Computed properties of WO2Te (P4/mmm)

WO2Te was modelled from WO2S (P4/mmm; itself made from WO3 by substitution) by replacing S by Te.

How was it computed?
We optimised the atoms and lattice with plane-wave PBE in VASP, keeping the symmetry. For comparison we relaxed it with the machine-learned potential PET-OMat-S.

Computing times, on virtual CPUs of a shared server
Method | k-points | One run
PBE (VASP) | 9×9×7 | 43 s on 1 CPU
r2SCAN (VASP) | 9×9×7 | 2.1 min on 1 CPU
PET-OMat-S | n/a | under 1 s on 1 CPU
One run is the wall time to compute the 4-atom cell from scratch, at fixed geometry with those k-points, plus any analysis of its bands, orbitals and charges, which differs between methods.

A machine-learned potential finds that this structure, once disturbed, distorts and gains at least 59 meV per atom. The density of states is a broadened average over interpolated bands, and can be 20% or more from the value at the Fermi level itself. PBE: This metal's phonons change too much with the k-mesh or smearing to give.

What does the calculation predict?
Method | Formation energy (eV/atom) | Volume per atom (Å³) | Bulk modulus (GPa) | Density of states at E_F (states/eV per atom)
PBE | −1.337 | 20.03 | n/a | 0.14
PET-OMat-S | n/a | 20.98 | 93 | n/a

It has no band gap in PBE, and the states at the Fermi level are mainly W d.

What is known of its stability?
At 0 K, PET-OMat-S finds it unstable, with imaginary vibration at the zone centre (down to 71i cm⁻¹).

Where are the atoms?
The crystal is tetragonal (P4/mmm). Its primitive cell in extended XYZ format, in Å:
4
Lattice="3.8053 0 0 0 3.8053 0 0 0 5.5339" pbc="T T T"
O 0 1.903 0
O 1.903 0 0
Te 0 0 2.767
W 0 0 0